Monoclinic Ga2In8AsP3Sb6 from first principles

This crystal was modelled from GaAl4As2Sb3 (R3m; itself made from AlSb by substitution) by replacing Al by In, then replacing 75% of the As by P in an ordered pattern.

Method
The geometry is from r2SCAN (VASP, 450 eV cutoff) under symmetry constraints. Values from PBEsol (VASP) and the machine-learned potential PET-MAD-S 1.6 follow a separate relaxation.

Computing times, on virtual CPUs of a shared Intel Xeon server
Method | k-points | One run
r2SCAN (VASP) | 5×3×1 | 5.5 min on 4 CPUs
PBEsol (VASP) | 5×3×1 | 4.7 min on 2 CPUs
HSE06 (VASP) | 3×2×1 | 4.9 min on 16 CPUs
HSE12 (VASP) | 3×2×1 | 6.2 min on 16 CPUs
PET-MAD-S 1.6 | n/a | under 1 s on 1 CPU
One run is the wall time to compute the 20-atom cell from scratch, at fixed geometry with those k-points, plus any analysis of its bands, orbitals and charges, which differs between methods.

The formation energy's elemental references include orthorhombic P.

Structure
The crystal is monoclinic (Pm). Its primitive cell in POSCAR format:
Ga2In8AsP3Sb6
1.0
4.4272 0 0
0 7.6031 0.0121
0 -2.5057 18.0458
In Ga P As Sb
8 2 3 1 6
Direct
0 0.0043 0.0099
0.5 0.5021 0.0056
0 0.5972 0.7899
0.5 0.0955 0.7908
0 0.2027 0.6086
0.5 0.7041 0.6072
0.5 0.9048 0.1948
0 0.3924 0.1955
0.5 0.3016 0.4017
0 0.801 0.3993
0 0.2487 0.75
0.5 0.7488 0.7485
0 0.05 0.1516
0.5 0.5505 0.1514
0 0.6505 0.9468
0.5 0.1463 0.9479
0.5 0.3482 0.5483
0 0.8485 0.5463
0.5 0.9527 0.3525
0 0.45 0.3534

Ga has 4 Sb at 2.64 to 2.69 Å.

Properties
Property | Method and value
Formation energy (eV/atom) | r2SCAN gives −0.244, PBEsol gives −0.089, PET-MAD-S 1.6 gives −0.249
Volume per atom (Å³) | r2SCAN gives 30.38, PBEsol gives 29.95, PET-MAD-S 1.6 gives 30.18
Bulk modulus (GPa) | PET-MAD-S 1.6 gives 50

It has no band gap in r2SCAN. mBJ in the program VASP has no result, as it failed a test of convergence.

Stability
At 0 K, PET-MAD-S 1.6 finds no imaginary vibration in a supercell of 40 atoms.